Relaxed structures: HfNb2VO8

In HfNb2VO8, one O atom in 16 (next to 1 Hf and 2 Nb) was replaced by N, P or Cl. All runs used one cell of 24 atoms, in which the atoms and the lattice relaxed.

HfNb2VO8 (Cmmm), spin-polarized, relaxed in r2SCAN:
{"group": "Cmmm", "cell": {"a": 6.676, "b": 6.774, "c": 6.161}, "sites": [["Hf", "2a", 0, 0, 0], ["Nb", "4l", 0, 0.5, 0.2616], ["O", "4i", 0, 0.3084, 0], ["O", "4j", 0, 0.2943, 0.5], ["O", "8o", 0.2034, 0, 0.2559], ["V", "2d", 0, 0, 0.5]]}

HfNb2VO8 (Cmmm), spin-polarized, relaxed in PBEsol:
{"group": "Cmmm", "cell": {"a": 6.674, "b": 6.77, "c": 6.079}, "sites": [["Hf", "2a", 0, 0, 0], ["Nb", "4l", 0, 0.5, 0.2604], ["O", "4i", 0, 0.3067, 0], ["O", "4j", 0, 0.2951, 0.5], ["O", "8o", 0.2019, 0, 0.2602], ["V", "2d", 0, 0, 0.5]]}

HfNb2VO8 (Cmmm), spin-polarized, relaxed in r2SCAN+rVV10:
{"group": "Cmmm", "cell": {"a": 6.661, "b": 6.755, "c": 6.153}, "sites": [["Hf", "2a", 0, 0, 0], ["Nb", "4l", 0, 0.5, 0.2616], ["O", "4i", 0, 0.3082, 0], ["O", "4j", 0, 0.294, 0.5], ["O", "8o", 0.2034, 0, 0.2561], ["V", "2d", 0, 0, 0.5]]}

N substituting for O (next to 1 Hf and 2 Nb) in HfNb2VO8 (Cmmm), 1 in 16, spin-polarized, relaxed in r2SCAN:
{"group": "Imm2", "cell": {"a": 6.66, "b": 12.425, "c": 6.786}, "sites": [["Hf", "2a", 0, 0, 0.986], ["Hf", "2b", 0, 0.5, 0.0138], ["N", "2b", 0, 0.5, 0.6955], ["Nb", "4d", 0, 0.1301, 0.4871], ["Nb", "4d", 0, 0.3782, 0.5219], ["O", "2a", 0, 0, 0.3034], ["O", "2a", 0, 0, 0.685], ["O", "2b", 0, 0.5, 0.3161], ["O", "4d", 0, 0.2447, 0.3017], ["O", "4d", 0, 0.2476, 0.6913], ["O", "8e", 0.2034, 0.1276, 0.996], ["O", "8e", 0.2034, 0.3738, 0.0035], ["V", "4d", 0, 0.2504, 0.9989]]}

N substituting for O (next to 1 Hf and 2 Nb) in HfNb2VO8 (Cmmm), 1 in 16, spin-polarized, relaxed in PBEsol:
{"group": "Imm2", "cell": {"a": 6.654, "b": 12.238, "c": 6.763}, "sites": [["Hf", "2a", 0, 0, 0.003], ["Hf", "2b", 0, 0.5, 0.9995], ["N", "2b", 0, 0.5, 0.3076], ["Nb", "4d", 0, 0.1314, 0.5024], ["Nb", "4d", 0, 0.3781, 0.4916], ["O", "2a", 0, 0, 0.31], ["O", "2a", 0, 0, 0.6932], ["O", "2b", 0, 0.5, 0.6925], ["O", "4d", 0, 0.2422, 0.7032], ["O", "4d", 0, 0.2493, 0.3005], ["O", "8e", 0.2006, 0.37, 0.994], ["O", "8e", 0.201, 0.131, 0.0059], ["V", "4d", 0, 0.2511, 0.9997]]}

N substituting for O (next to 1 Hf and 2 Nb) in HfNb2VO8 (Cmmm), 1 in 16, spin-polarized, relaxed in r2SCAN+rVV10:
{"group": "Imm2", "cell": {"a": 6.645, "b": 12.401, "c": 6.763}, "sites": [["Hf", "2a", 0, 0, 0.0129], ["Hf", "2b", 0, 0.5, 0.9875], ["N", "2b", 0, 0.5, 0.3044], ["Nb", "4d", 0, 0.1302, 0.512], ["Nb", "4d", 0, 0.3781, 0.4793], ["O", "2a", 0, 0, 0.3148], ["O", "2a", 0, 0, 0.6968], ["O", "2b", 0, 0.5, 0.6846], ["O", "4d", 0, 0.245, 0.6987], ["O", "4d", 0, 0.2477, 0.3075], ["O", "8e", 0.2031, 0.128, 0.0043], ["O", "8e", 0.2033, 0.3735, 0.9962], ["V", "4d", 0, 0.2505, 0.001]]}

P substituting for O (next to 1 Hf and 2 Nb) in HfNb2VO8 (Cmmm), 1 in 16, spin-polarized, relaxed in r2SCAN:
{"group": "Imm2", "cell": {"a": 6.61, "b": 12.49, "c": 7.244}, "sites": [["Hf", "2a", 0, 0, 0.9702], ["Hf", "2b", 0, 0.5, 0.954], ["Nb", "4d", 0, 0.1275, 0.4843], ["Nb", "4d", 0, 0.3679, 0.5232], ["O", "2a", 0, 0, 0.3187], ["O", "2a", 0, 0, 0.6865], ["O", "2b", 0, 0.5, 0.6763], ["O", "4d", 0, 0.2331, 0.6798], ["O", "4d", 0, 0.254, 0.3154], ["O", "8e", 0.1961, 0.1271, 0.031], ["O", "8e", 0.2003, 0.3726, 0.977], ["P", "2b", 0, 0.5, 0.2893], ["V", "4d", 0, 0.251, 0.0339]]}

P substituting for O (next to 1 Hf and 2 Nb) in HfNb2VO8 (Cmmm), 1 in 16, spin-polarized, relaxed in PBEsol:
{"group": "Imm2", "cell": {"a": 6.604, "b": 12.334, "c": 7.079}, "sites": [["Hf", "2a", 0, 0, 0.0017], ["Hf", "2b", 0, 0.5, 0.944], ["Nb", "4d", 0, 0.1279, 0.5034], ["Nb", "4d", 0, 0.3653, 0.5065], ["O", "2a", 0, 0, 0.313], ["O", "2a", 0, 0, 0.6974], ["O", "2b", 0, 0.5, 0.6702], ["O", "4d", 0, 0.2313, 0.7087], ["O", "4d", 0, 0.2489, 0.3086], ["O", "8e", 0.1961, 0.1324, 0.0262], ["O", "8e", 0.1987, 0.3702, 0.9807], ["P", "2b", 0, 0.5, 0.2818], ["V", "4d", 0, 0.2503, 0.0049]]}

P substituting for O (next to 1 Hf and 2 Nb) in HfNb2VO8 (Cmmm), 1 in 16, spin-polarized, relaxed in r2SCAN+rVV10:
{"group": "Imm2", "cell": {"a": 6.595, "b": 12.54, "c": 7.088}, "sites": [["Hf", "2a", 0, 0, 0.0157], ["Hf", "2b", 0, 0.5, 0.0473], ["Nb", "4d", 0, 0.1271, 0.5111], ["Nb", "4d", 0, 0.3663, 0.4783], ["O", "2a", 0, 0, 0.3102], ["O", "2a", 0, 0, 0.6842], ["O", "2b", 0, 0.5, 0.327], ["O", "4d", 0, 0.2301, 0.3065], ["O", "4d", 0, 0.2542, 0.6841], ["O", "8e", 0.1972, 0.1277, 0.9663], ["O", "8e", 0.2011, 0.3727, 0.027], ["P", "2b", 0, 0.5, 0.7104], ["V", "4d", 0, 0.25, 0.986]]}

Cl substituting for O (next to 1 Hf and 2 Nb) in HfNb2VO8 (Cmmm), 1 in 16, spin-polarized, relaxed in r2SCAN:
{"group": "Imm2", "cell": {"a": 6.599, "b": 12.421, "c": 7.17}, "sites": [["Cl", "2b", 0, 0.5, 0.7161], ["Hf", "2a", 0, 0, 0.9963], ["Hf", "2b", 0, 0.5, 0.0648], ["Nb", "4d", 0, 0.1096, 0.4972], ["Nb", "4d", 0, 0.3452, 0.4811], ["O", "2a", 0, 0, 0.2872], ["O", "2a", 0, 0, 0.7071], ["O", "2b", 0, 0.5, 0.337], ["O", "4d", 0, 0.2415, 0.2898], ["O", "4d", 0, 0.2534, 0.692], ["O", "8e", 0.2041, 0.3753, 0.014], ["O", "8e", 0.2048, 0.1272, 0.9848], ["V", "4d", 0, 0.2504, 0.9881]]}

Cl substituting for O (next to 1 Hf and 2 Nb) in HfNb2VO8 (Cmmm), 1 in 16, spin-polarized, relaxed in PBEsol:
{"group": "Imm2", "cell": {"a": 6.594, "b": 12.247, "c": 7.115}, "sites": [["Cl", "2b", 0, 0.5, 0.2851], ["Hf", "2a", 0, 0, 0.003], ["Hf", "2b", 0, 0.5, 0.9358], ["Nb", "4d", 0, 0.1126, 0.5028], ["Nb", "4d", 0, 0.3447, 0.5175], ["O", "2a", 0, 0, 0.2938], ["O", "2a", 0, 0, 0.7114], ["O", "2b", 0, 0.5, 0.6617], ["O", "4d", 0, 0.2403, 0.7155], ["O", "4d", 0, 0.2522, 0.3016], ["O", "8e", 0.2021, 0.3727, 0.9885], ["O", "8e", 0.2032, 0.1292, 0.0143], ["V", "4d", 0, 0.2496, 0.0116]]}

Cl substituting for O (next to 1 Hf and 2 Nb) in HfNb2VO8 (Cmmm), 1 in 16, spin-polarized, relaxed in r2SCAN+rVV10:
{"group": "Imm2", "cell": {"a": 6.585, "b": 12.391, "c": 7.144}, "sites": [["Cl", "2b", 0, 0.5, 0.2837], ["Hf", "2a", 0, 0, 0.0037], ["Hf", "2b", 0, 0.5, 0.9351], ["Nb", "4d", 0, 0.11, 0.5028], ["Nb", "4d", 0, 0.3451, 0.519], ["O", "2a", 0, 0, 0.2927], ["O", "2a", 0, 0, 0.7129], ["O", "2b", 0, 0.5, 0.6624], ["O", "4d", 0, 0.241, 0.7115], ["O", "4d", 0, 0.2532, 0.3069], ["O", "8e", 0.2039, 0.375, 0.9859], ["O", "8e", 0.205, 0.1272, 0.0154], ["V", "4d", 0, 0.2503, 0.012]]}
